Relaxed structures: BaIn2SiGe

One point defect at a time was put into BaIn2SiGe: Ge vacancy; Ba-on-In antisite. The perfect cell has 25 atoms. Its lattice was held, and the atoms relaxed.

A neutral Ge vacancy in BaIn2SiGe (I4mm), 25-atom cell, relaxed in PBEsol (VASP):
{"group": "I4", "cell": {"a": 10.273, "c": 12.001}, "sites": [["Ba", "2a", 0, 0, 0.5918], ["Ba", "8c", 0.1024, 0.2991, 0.1002], ["Ge", "8c", 0.0995, 0.3042, 0.4908], ["In", "4b", 0, 0.5, 0.3416], ["In", "8c", 0.0925, 0.8115, 0.8571], ["In", "8c", 0.1052, 0.7965, 0.3471], ["Si", "2a", 0, 0, 0.2201], ["Si", "8c", 0.0977, 0.2959, 0.7074]]}

A neutral Ba-on-In antisite in BaIn2SiGe (I4mm), 25-atom cell, relaxed in PBEsol (VASP):
25
Lattice="2.2972 -6.8917 6.0006 -2.2972 6.8917 6.0006 -6.8917 -2.2972 6.0006" pbc="T T T"
In -2.324 -0.022 2.945
In 0 -2.297 2.956
Ge -0.036 -0.005 4.687
Ba -2.267 -2.273 6.001
Ba -2.327 2.318 6.001
Si 0.003 -4.771 7.199
Si -4.594 0 7.32
Si -4.59 -4.534 7.366
Si -4.598 4.534 7.366
In -6.872 -0.059 8.948
In -2.317 0.059 8.948
In -2.332 -4.624 8.981
In -4.571 -2.262 8.997
Ba 0 -2.297 9.006
In -4.618 2.262 8.997
Ge -2.297 -6.892 10.739
Ge -2.261 2.303 10.688
Ge -2.439 -2.294 10.879
Ge -6.75 2.294 10.879
Ba -4.625 -4.619 12.002
Ba -4.594 0 11.991
Ba -9.159 4.573 12.001
Si -6.895 -2.121 13.199
In -6.865 0.022 14.946
In -4.56 -2.268 14.981
